Cubic CuInAl4O8 from first principles

The starting structure is that of MgAl2O4 (Fd-3m), with Mg replaced by equal parts of Cu and In in one ordered arrangement.

The geometry is from r2SCAN (our DFT code, 500 eV cutoff) under symmetry constraints. Single-point runs followed with G0W0@r2SCAN (VASP). Values from PBEsol (our DFT code) follow a separate relaxation.

Computing times, on virtual CPUs of a shared Intel Xeon server
Method | k-points | One run
r2SCAN (our DFT code) | 7×7×7 | 64 s on 1 CPU
PBEsol (our DFT code) | 7×7×7 | 42 s on 1 CPU
r2SCAN (our DFT code, second run) | 7×7×7 | 36 s on 1 CPU
HSE06 (VASP) | 6×6×6 | not given
r2SCANh (VASP) | 3×3×3 | not given
G0W0@r2SCAN (VASP) | 3×3×3 | not given
evGW0@r2SCAN (VASP) | 3×3×3 | not given
One run is the wall time to compute the 14-atom cell from scratch, at fixed geometry with those k-points, plus any analysis of its bands, orbitals and charges, which differs between methods. HSE06 (VASP) takes its exact exchange from every second k-point along each axis. Semilocal runs correct the energies, forces and stresses of r2SCANh (VASP) for a coarse k-mesh, and a single run's time leaves them out.

The G0W0@r2SCAN gap is rough, as its basis and k-mesh aren't fully converged.

Property | Method and value
Band gap (eV) | r2SCAN gives 0.24, G0W0@r2SCAN gives 1.50, PBEsol gives 0.00
Formation energy (eV/atom) | r2SCAN gives −2.665, PBEsol gives −2.475
Volume per atom (Å³) | r2SCAN gives 9.92, PBEsol gives 9.94
Bulk modulus (GPa) | PBEsol gives 189
Shear modulus (GPa) | PBEsol gives 56
Debye temperature from elasticity (K) | PBEsol gives 525

The r2SCAN gap is so narrow that the bands may be crossed or inverted. The self-consistent evGW0@r2SCAN in the program VASP gives a band gap of 1.90 eV.

At 0 K, r2SCAN finds no imaginary vibration at the zone centre.

The crystal is cubic (F-43m). Its primitive cell in fractional coordinates:
a, b, c = 5.812, 5.812, 5.812 Å; α, β, γ = 60°, 60°, 60°
O 0.6417 0.075 0.6417
O 0.107 0.107 0.679
O 0.107 0.107 0.107
O 0.679 0.107 0.107
O 0.6417 0.6417 0.6417
O 0.075 0.6417 0.6417
O 0.107 0.679 0.107
O 0.6417 0.6417 0.075
Al 0.8715 0.8715 0.3854
Al 0.8715 0.3854 0.8715
Al 0.3854 0.8715 0.8715
Al 0.8715 0.8715 0.8715
Cu 0.5 0.5 0.5
In 0.25 0.25 0.25